Li3Zr2Ir3B (R3m)

The starting structure is that of Zr2Ir6B (Fm-3m), with half of the Ir replaced by Li in one ordered arrangement.

Method
We optimised the atoms and lattice with plane-wave PBEsol in VASP, keeping the symmetry. For comparison we relaxed it with the machine-learned potential PET-OMAD-S.

Computing times, on virtual CPUs of a shared server
Method | k-points | One run
PBEsol (VASP) | 7×7×7 | 2.8 min on 1 CPU
PET-OMAD-S | n/a | under 1 s on 1 CPU
One run is the wall time to compute the 9-atom cell from scratch, at fixed geometry with those k-points, plus any analysis of its bands, orbitals and charges, which differs between methods.

The density of states is a broadened average over interpolated bands, and can be 20% or more from the value at the Fermi level itself. The k-mesh alone can make changes of about 3% in the density of states, so its trend here is hardly resolved.

Structure
data_Li3Zr2Ir3B
_symmetry_space_group_name_H-M 'R3m'
_symmetry_Int_Tables_number 160
_cell_length_a 5.686
_cell_length_b 5.686
_cell_length_c 13.27
_cell_angle_alpha 90
_cell_angle_beta 90
_cell_angle_gamma 120
loop_
_atom_site_label
_atom_site_fract_x
_atom_site_fract_y
_atom_site_fract_z
Li1 0.1944 0.3888 0.0793
B1 0 0 0.0197
Zr1 0 0 0.2182
Zr2 0 0 0.7587
Ir1 0.0063 0.5032 0.2552

Stability
At 0 K, PET-OMAD-S finds no imaginary vibration in a supercell of 72 atoms.

Properties
Property | PBEsol | PET-OMAD-S
Formation energy (eV/atom) | −0.381 | −0.408
Volume per atom (Å³) | 13.76 | 13.73
Bulk modulus (GPa) | n/a | 143
Density of states at E_F (states/eV per atom) | 0.58 | n/a

It has no band gap in PBEsol, and the states at the Fermi level are mainly Zr d and Ir d.